Crystal record: Rb2BaCd2SeS3 (Cm)

This crystal was built from Cs2BaCd2Se4 (C2/m) by replacing Cs by Rb, then replacing 75% of the Se by S in an ordered pattern.

Method
HSE06: hybrid DFT (VASP), gave the structure
r2SCAN: meta-GGA DFT (VASP), relaxed for itself
PET-MAD-S 1.6: machine-learned potential, relaxed for itself

Computing times, on virtual CPUs of a shared Intel Xeon server
Method | k-points | One run
HSE06 (VASP) | 3×2×3 | 4.9 min on 8 CPUs
r2SCAN (VASP) | 6×4×6 | 4.6 min on 4 CPUs
mBJ (VASP) | 6×4×6 | 13 min on 2 CPUs
TPSSh (VASP) | 3×2×3 | 2.9 min on 12 CPUs
PET-MAD-S 1.6 | n/a | under 1 s on 1 CPU
One run is the wall time to compute the 9-atom cell from scratch, at fixed geometry with those k-points, plus any analysis of its bands, orbitals and charges, which differs between methods. Semilocal runs correct the energies, forces and stresses of HSE06 (VASP) for a coarse k-mesh, and a single run's time leaves them out.

The formation energy's elemental references include the S8 molecule. The HSE06 k-mesh is coarse, which can put its gap about 0.1 eV off.

Structure
The crystal is monoclinic (Cm). Its primitive cell in fractional coordinates:
a, b, c = 4.383, 8.691, 8.808 Å; α, β, γ = 114.4°, 104.41°, 90°
S 0.2128 0.1539 0.4257
S 0.7856 0.84 0.5713
S 0.5172 0.7542 0.0345
Se 0.4863 0.2547 0.9725
Cd 0.3279 0.0269 0.6557
Cd 0.6704 0.9692 0.3409
Rb 0.1214 0.5707 0.2429
Rb 0.879 0.4386 0.758
Ba 0.9993 0.9918 0.9986

Properties
Property | Method and value
Band gap (eV) | HSE06 gives 2.47, r2SCAN gives 1.90
Formation energy (eV/atom) | HSE06 gives −1.260, r2SCAN gives −1.357, PET-MAD-S 1.6 gives −1.391
Volume per atom (Å³) | HSE06 gives 32.66, r2SCAN gives 32.21, PET-MAD-S 1.6 gives 32.47
Bulk modulus (GPa) | PET-MAD-S 1.6 gives 18
Harmonic-mean electron mass (m_e) | r2SCAN gives 0.302

In HSE06 the gap is nearly direct. AK13 in the program VASP disagrees on the harmonic-mean electron mass, giving 0.716 m_e.

Stability
At 0 K, PET-MAD-S 1.6 finds no imaginary vibration in a supercell of 18 atoms. Its HSE06 energy of mixing from Rb2BaCd2Se4 and Rb2BaCd2S4 in the C2/m structure is +7 meV/atom.